Relaxed structures: C18H4Cl4N4S4

In C18H4Cl4N4S4, every N atom was replaced by P, As or Sb. Each began in the structure of C18H4Cl4N4S4, and the atoms and the lattice relaxed within its symmetry.

C18H4Cl4N4S4 (P-1), relaxed in HSE06+D3 (VASP):
{"group": "P-1", "cell": {"a": 6.183, "b": 7.99, "c": 10.293, "alpha": 88.51, "beta": 79.36, "gamma": 76.1}, "sites": [["C", "2i", 0.001, 0.0321, 0.0597], ["C", "2i", 0.1071, 0.6042, 0.2948], ["C", "2i", 0.1101, 0.7118, 0.51], ["C", "2i", 0.1137, 0.8117, 0.7133], ["C", "2i", 0.1187, 0.195, 0.4811], ["C", "2i", 0.1188, 0.0951, 0.2773], ["C", "2i", 0.1219, 0.305, 0.6955], ["C", "2i", 0.2207, 0.6114, 0.3965], ["C", "2i", 0.2326, 0.2052, 0.5854], ["Cl", "2i", 0.2443, 0.4858, 0.1552], ["Cl", "2i", 0.2634, 0.3212, 0.8203], ["H", "2i", 0.3948, 0.5393, 0.3903], ["H", "2i", 0.4074, 0.1344, 0.5783], ["N", "2i", 0.2247, 0.7179, 0.6102], ["N", "2i", 0.231, 0.0971, 0.3717], ["S", "2i", 0.2371, 0.8311, 0.8481], ["S", "2i", 0.2429, 0.9827, 0.1304]]}

C18H4Cl4P4S4 (P-1), relaxed in rVV10 (our DFT code):
{"group": "P-1", "cell": {"a": 6.914, "b": 8.515, "c": 9.741, "alpha": 74.73, "beta": 82.1, "gamma": 68.26}, "sites": [["C", "2i", 0.0031, 0.9661, 0.9435], ["C", "2i", 0.0729, 0.3623, 0.7158], ["C", "2i", 0.0896, 0.2138, 0.5289], ["C", "2i", 0.0934, 0.0936, 0.2824], ["C", "2i", 0.1172, 0.8596, 0.7077], ["C", "2i", 0.1298, 0.7364, 0.4609], ["C", "2i", 0.1446, 0.5895, 0.2736], ["C", "2i", 0.1872, 0.2663, 0.6165], ["C", "2i", 0.2441, 0.6366, 0.3634], ["Cl", "2i", 0.2044, 0.4184, 0.8241], ["Cl", "2i", 0.2941, 0.4716, 0.1516], ["H", "2i", 0.3558, 0.2313, 0.609], ["H", "2i", 0.4138, 0.5948, 0.3551], ["P", "2i", 0.2683, 0.0738, 0.4155], ["P", "2i", 0.2925, 0.7946, 0.5585], ["S", "2i", 0.2226, 0.0314, 0.1258], ["S", "2i", 0.2388, 0.8667, 0.8523]]}

C18H4Cl4P4S4 (P-1), relaxed in HSE06+D3 (VASP):
{"group": "P-1", "cell": {"a": 7.101, "b": 8.793, "c": 9.701, "alpha": 76.12, "beta": 81.93, "gamma": 67.98}, "sites": [["C", "2i", 0.0028, 0.968, 0.9429], ["C", "2i", 0.0732, 0.3626, 0.7048], ["C", "2i", 0.0878, 0.2058, 0.5268], ["C", "2i", 0.0921, 0.0831, 0.284], ["C", "2i", 0.1118, 0.8696, 0.7051], ["C", "2i", 0.1249, 0.7445, 0.4614], ["C", "2i", 0.1379, 0.5888, 0.2828], ["C", "2i", 0.183, 0.2628, 0.6084], ["C", "2i", 0.2349, 0.6401, 0.3681], ["Cl", "2i", 0.2, 0.4224, 0.8064], ["Cl", "2i", 0.2797, 0.4675, 0.1656], ["H", "2i", 0.3467, 0.2282, 0.5982], ["H", "2i", 0.3996, 0.5981, 0.3591], ["P", "2i", 0.2588, 0.0646, 0.4166], ["P", "2i", 0.2796, 0.8066, 0.5548], ["S", "2i", 0.2144, 0.0273, 0.126], ["S", "2i", 0.2287, 0.8705, 0.8503]]}

C18H4Cl4As4S4 (P-1), relaxed in rVV10 (our DFT code):
{"group": "P-1", "cell": {"a": 7.118, "b": 8.547, "c": 9.949, "alpha": 74.64, "beta": 80.64, "gamma": 67.89}, "sites": [["As", "2i", 0.2742, 0.0904, 0.404], ["As", "2i", 0.3062, 0.7799, 0.5571], ["C", "2i", 0.0032, 0.9679, 0.9437], ["C", "2i", 0.0603, 0.3659, 0.7228], ["C", "2i", 0.0798, 0.2277, 0.5325], ["C", "2i", 0.0885, 0.0998, 0.2734], ["C", "2i", 0.1155, 0.8575, 0.7122], ["C", "2i", 0.1323, 0.7276, 0.4528], ["C", "2i", 0.1512, 0.5908, 0.2622], ["C", "2i", 0.1733, 0.2764, 0.6201], ["C", "2i", 0.2457, 0.6367, 0.3506], ["Cl", "2i", 0.1862, 0.4192, 0.8298], ["Cl", "2i", 0.3006, 0.4799, 0.1369], ["H", "2i", 0.3374, 0.2447, 0.6104], ["H", "2i", 0.4108, 0.6003, 0.3374], ["S", "2i", 0.2159, 0.0306, 0.1205], ["S", "2i", 0.2329, 0.8748, 0.8477]]}

C18H4Cl4As4S4 (P-1), relaxed in HSE06+D3 (VASP):
{"group": "P-1", "cell": {"a": 7.307, "b": 8.873, "c": 9.884, "alpha": 75.75, "beta": 81.02, "gamma": 67.38}, "sites": [["As", "2i", 0.2656, 0.0759, 0.4077], ["As", "2i", 0.2925, 0.7917, 0.556], ["C", "2i", 0.003, 0.9691, 0.9435], ["C", "2i", 0.0638, 0.3643, 0.7104], ["C", "2i", 0.08, 0.2168, 0.5297], ["C", "2i", 0.0878, 0.0887, 0.2756], ["C", "2i", 0.1104, 0.8661, 0.711], ["C", "2i", 0.1264, 0.7362, 0.4558], ["C", "2i", 0.142, 0.5901, 0.2744], ["C", "2i", 0.1718, 0.2698, 0.6118], ["C", "2i", 0.235, 0.6388, 0.359], ["Cl", "2i", 0.1864, 0.4212, 0.8107], ["Cl", "2i", 0.2824, 0.4748, 0.1547], ["H", "2i", 0.3314, 0.2372, 0.6005], ["H", "2i", 0.3956, 0.5997, 0.3468], ["S", "2i", 0.2082, 0.0264, 0.1218], ["S", "2i", 0.2238, 0.8751, 0.8491]]}

C18H4Cl4Sb4S4 (P-1), relaxed in rVV10 (our DFT code):
{"group": "P-1", "cell": {"a": 7.588, "b": 8.239, "c": 10.482, "alpha": 77.16, "beta": 76.78, "gamma": 67.78}, "sites": [["C", "2i", 0.0012, 0.9709, 0.9437], ["C", "2i", 0.0578, 0.3682, 0.7358], ["C", "2i", 0.0758, 0.2474, 0.5381], ["C", "2i", 0.0895, 0.0987, 0.2617], ["C", "2i", 0.1045, 0.8555, 0.7137], ["C", "2i", 0.1256, 0.7052, 0.4381], ["C", "2i", 0.1432, 0.5858, 0.2405], ["C", "2i", 0.1646, 0.2861, 0.6254], ["C", "2i", 0.2329, 0.6222, 0.3278], ["Cl", "2i", 0.1775, 0.4075, 0.8421], ["Cl", "2i", 0.2862, 0.4866, 0.1043], ["H", "2i", 0.3208, 0.2516, 0.6103], ["H", "2i", 0.3897, 0.5848, 0.3065], ["S", "2i", 0.2089, 0.0195, 0.11], ["S", "2i", 0.2166, 0.8781, 0.8356], ["Sb", "2i", 0.284, 0.1039, 0.3836], ["Sb", "2i", 0.3117, 0.7484, 0.5467]]}

C18H4Cl4Sb4S4 (P-1), relaxed in HSE06+D3 (VASP) (doubtful: it relaxed to a cell whose proportions differ from the given one's by over 8%):
{"group": "P-1", "cell": {"a": 7.718, "b": 9.044, "c": 10.192, "alpha": 75.45, "beta": 78.81, "gamma": 66.6}, "sites": [["C", "2i", 0.0027, 0.9703, 0.945], ["C", "2i", 0.0584, 0.3634, 0.719], ["C", "2i", 0.0739, 0.2323, 0.5339], ["C", "2i", 0.0837, 0.0961, 0.2615], ["C", "2i", 0.1053, 0.8611, 0.719], ["C", "2i", 0.1227, 0.7248, 0.4446], ["C", "2i", 0.1373, 0.5957, 0.2586], ["C", "2i", 0.161, 0.2789, 0.6153], ["C", "2i", 0.2256, 0.6388, 0.3414], ["Cl", "2i", 0.175, 0.4155, 0.8156], ["Cl", "2i", 0.2721, 0.4915, 0.1331], ["H", "2i", 0.3129, 0.2501, 0.5995], ["H", "2i", 0.3787, 0.6029, 0.3229], ["S", "2i", 0.1986, 0.026, 0.112], ["S", "2i", 0.2125, 0.8802, 0.8456], ["Sb", "2i", 0.274, 0.0913, 0.3913], ["Sb", "2i", 0.3031, 0.7692, 0.5535]]}
